Relaxed structures: Cs2SnBr3I3

Biaxial strain was applied to Cs2SnBr3I3 in the (100) plane. Positive strain is tensile. The atoms and the rest of the lattice relaxed, so that the only stress is the imposed one.

Cs2SnBr3I3 (Fmm2), -2.4% biaxial strain in the (100) plane, relaxed in PBE:
{"group": "Fmm2", "cell": {"a": 11.433, "b": 11.899, "c": 11.49}, "sites": [["Br", "4a", 0, 0, 0.7659], ["Br", "8d", 0.2334, 0, 0.9973], ["Cs", "8b", 0.25, 0.25, 0.2487], ["I", "4a", 0, 0, 0.2491], ["I", "8c", 0, 0.2436, 0.9978], ["Sn", "4a", 0, 0, 0.9973]]}

Cs2SnBr3I3 (Fmm2), -1.2% biaxial strain in the (100) plane, relaxed in PBE:
{"group": "Fmm2", "cell": {"a": 11.573, "b": 11.756, "c": 11.631}, "sites": [["Br", "4a", 0, 0, 0.7683], ["Br", "8d", 0.2309, 0, 0.997], ["Cs", "8b", 0.25, 0.25, 0.2491], ["I", "4a", 0, 0, 0.2463], ["I", "8c", 0, 0.2461, 0.998], ["Sn", "4a", 0, 0, 0.9972]]}

Cs2SnBr3I3 (Fmm2), +1.2% biaxial strain in the (100) plane, relaxed in PBE:
{"group": "Fmm2", "cell": {"a": 11.456, "b": 11.854, "c": 11.913}, "sites": [["Br", "4a", 0, 0, 0.7728], ["Br", "8c", 0, 0.2261, 0.9965], ["Cs", "8b", 0.25, 0.25, 0.25], ["I", "4a", 0, 0, 0.2409], ["I", "8d", 0.2482, 0, 0.4982], ["Sn", "4a", 0, 0, 0.9969]]}

Cs2SnBr3I3 (Fmm2), +2.4% biaxial strain in the (100) plane, relaxed in PBE:
{"group": "Fmm2", "cell": {"a": 11.3, "b": 11.995, "c": 12.055}, "sites": [["Br", "4a", 0, 0, 0.775], ["Br", "8c", 0, 0.2238, 0.9962], ["Cs", "8b", 0.25, 0.25, 0.2507], ["I", "4a", 0, 0, 0.2382], ["I", "8d", 0.2451, 0, 0.4982], ["Sn", "4a", 0, 0, 0.9967]]}

Cs2SnBr3I3 (Fmm2), +2.4% biaxial strain in the (100) plane, other dimensions held, relaxed in PBE:
{"group": "Fmm2", "cell": {"a": 11.609, "b": 11.995, "c": 12.055}, "sites": [["Br", "4a", 0, 0, 0.7752], ["Br", "8c", 0, 0.2236, 0.9963], ["Cs", "8b", 0.25, 0.25, 0.2509], ["I", "4a", 0, 0, 0.2384], ["I", "8d", 0.2489, 0, 0.9977], ["Sn", "4a", 0, 0, 0.9967]]}
